VWGe2Si2 (Amm2)

The starting structure is that of WSi2 (I4/mmm), with 1/2 of the W replaced by V and 1/2 of the Si replaced by Ge in one ordered arrangement.

Structure relaxed by r2SCAN in our DFT code. Relaxed separately: PBE (our DFT code) and the machine-learned potential PET-OMat-S.

Computing times, on virtual CPUs of a shared Intel Xeon (Granite Rapids) server
Method | k-points | One run
r2SCAN (our DFT code) | 8×9×9 | 3.8 min on 1 CPU
r2SCAN (VASP) | 8×9×9 | not given
PBE (our DFT code) | 8×9×9 | 92 s on 1 CPU
r2SCAN+SOC (our DFT code) | 8×9×9 | 5.6 min on 2 CPUs
PET-OMat-S | n/a | under 1 s on 1 CPU
One run is the wall time to compute the 6-atom cell from scratch, at fixed geometry with those k-points, plus any analysis of its bands, orbitals and charges, which differs between methods.

The density of states is a broadened average over interpolated bands, and can be 20% or more from the value at the Fermi level itself.

Property | r2SCAN | PBE | PET-OMat-S
Formation energy (eV/atom) | −0.145 | −0.185 | −0.169
Volume per atom (Å³) | 13.90 | 14.22 | 14.25
Bulk modulus (GPa) | n/a | n/a | 166
Density of states at E_F (states/eV per atom) | 0.32 | 0.36 | n/a

It has no band gap in r2SCAN, and the states at the Fermi level are mainly V d and W d.

At 0 K, PET-OMat-S finds no imaginary vibration in a supercell of 48 atoms.

The crystal is orthorhombic (Amm2). Its primitive cell in POSCAR format:
VWGe2Si2
1.0
4.5709 0 0
0 -2.2877 -3.9886
0 2.2877 -3.9886
Si V Ge W
2 1 2 1
Direct
0 0.3374 0.3374
0.5 0.8392 0.8392
0 0.9973 0.9973
0 0.6677 0.6677
0.5 0.1621 0.1621
0.5 0.4963 0.4963